Relaxed structures: Ru3Ir2Co

Films of Ru3Ir2Co with (10-10) faces were cut to different thicknesses. Each has the bulk's composition, and bare surfaces. The in-plane lattice was held at the bulk's, and all atoms relaxed.

Ru3Ir2Co (P-3m1), spin-polarized, relaxed in r2SCAN:
{"group": "P-3m1", "cell": {"a": 2.676, "c": 13.01}, "sites": [["Co", "1b", 0, 0, 0.5], ["Ir", "2d", "1/3", "2/3", 0.1701], ["Ru", "1a", 0, 0, 0], ["Ru", "2d", "1/3", "2/3", 0.6596]]}

The (10-10) surface of Ru3Ir2Co (P-3m1), 4.6 Å film, spin-polarized, relaxed in r2SCAN:
12
Lattice="2.6756 0 0 0 13.01 0 0 0 16.8374" pbc="T T F"
Ir 0 2.149 6.647
Ru 0 8.517 6.703
Ru 1.338 0.04 7.341
Co 1.338 6.487 7.421
Ir 0 10.829 7.922
Ru 0 4.38 7.973
Ir 1.338 2.181 8.916
Ru 1.338 8.63 8.865
Co 0 6.523 9.417
Ru 0 12.97 9.497
Ru 1.338 4.493 10.135
Ir 1.338 10.861 10.19

The (10-10) surface of Ru3Ir2Co (P-3m1), 4.6 Å film, spin-polarized, relaxed in PBEsol:
12
Lattice="2.6586 0 0 0 12.9149 0 0 0 16.8374" pbc="T T F"
Ir 0 2.171 6.657
Ru 0 8.443 6.716
Ru 1.329 0.058 7.34
Co 1.329 6.455 7.414
Ir 0 10.753 7.918
Ru 0 4.384 7.995
Ru 1.329 8.531 8.842
Ir 1.329 2.162 8.92
Co 0 6.46 9.424
Ru 0 12.857 9.497
Ru 1.329 4.472 10.122
Ir 1.329 10.744 10.18

The (10-10) surface of Ru3Ir2Co (P-3m1), 6.9 Å film, spin-polarized, relaxed in r2SCAN:
18
Lattice="2.6756 0 0 0 13.01 0 0 0 19.1398" pbc="T T F"
Ir 0 2.046 6.55
Ru 0 8.455 6.759
Ru 1.338 12.97 7.324
Co 1.338 6.466 7.529
Ru 0 4.381 7.91
Ir 0 10.78 8.027
Ir 1.338 2.174 8.784
Ru 1.338 8.633 8.956
Ru 0 0 9.57
Co 0 6.505 9.57
Ru 1.338 4.376 10.184
Ir 1.338 10.836 10.356
Ir 0 2.23 11.113
Ru 0 8.629 11.23
Co 1.338 6.544 11.611
Ru 1.338 0.04 11.816
Ru 0 4.555 12.381
Ir 0 10.964 12.59

The (10-10) surface of Ru3Ir2Co (P-3m1), 6.9 Å film, spin-polarized, relaxed in PBEsol:
18
Lattice="2.6586 0 0 0 12.9149 0 0 0 19.1398" pbc="T T F"
Ir 0 2.084 6.581
Ru 0 8.408 6.742
Ru 1.329 12.893 7.338
Co 1.329 6.449 7.53
Ru 0 4.373 7.947
Ir 0 10.7 8.005
Ir 1.329 2.179 8.819
Ru 1.329 8.529 8.922
Ru 0 0 9.57
Co 0 6.457 9.57
Ru 1.329 4.386 10.218
Ir 1.329 10.736 10.321
Ir 0 2.215 11.135
Ru 0 8.542 11.193
Co 1.329 6.466 11.609
Ru 1.329 0.022 11.802
Ru 0 4.507 12.398
Ir 0 10.83 12.559

The (10-10) surface of Ru3Ir2Co (P-3m1), 9.2 Å film, spin-polarized, relaxed in r2SCAN:
24
Lattice="2.6756 0 0 0 13.01 0 0 0 21.4423" pbc="T T F"
Ir 0 2.097 6.56
Ru 0 8.466 6.671
Ru 1.338 0.003 7.314
Co 1.338 6.471 7.522
Ru 0 4.385 8.004
Ir 0 10.789 7.961
Ir 1.338 2.185 8.806
Ru 1.338 8.633 8.83
Co 0 6.522 9.594
Ru 0 12.963 9.559
Ru 1.338 4.431 10.236
Ir 1.338 10.811 10.339
Ir 0 2.199 11.103
Ru 0 8.579 11.206
Co 1.338 6.487 11.849
Ru 1.338 0.047 11.884
Ru 0 4.377 12.612
Ir 0 10.825 12.636
Ru 1.338 8.625 13.439
Ir 1.338 2.221 13.482
Co 0 6.539 13.921
Ru 0 13.007 14.129
Ru 1.338 4.544 14.771
Ir 1.338 10.913 14.883

The (10-10) surface of Ru3Ir2Co (P-3m1), 9.2 Å film, spin-polarized, relaxed in PBEsol:
24
Lattice="2.6586 0 0 0 12.9149 0 0 0 21.4423" pbc="T T F"
Ir 0 2.109 6.574
Ru 0 8.363 6.711
Ru 1.329 0.001 7.318
Co 1.329 6.432 7.56
Ru 0 4.368 8.002
Ir 0 10.7 7.981
Ir 1.329 2.167 8.816
Ru 1.329 8.544 8.845
Co 0 6.47 9.641
Ru 0 12.872 9.561
Ru 1.329 4.404 10.229
Ir 1.329 10.711 10.332
Ir 0 2.204 11.11
Ru 0 8.511 11.214
Co 1.329 6.445 11.801
Ru 1.329 0.043 11.882
Ru 0 4.371 12.597
Ir 0 10.748 12.626
Ru 1.329 8.547 13.44
Ir 1.329 2.215 13.462
Co 0 6.483 13.882
Ru 0 -0.001 14.124
Ru 1.329 4.552 14.731
Ir 1.329 10.806 14.868
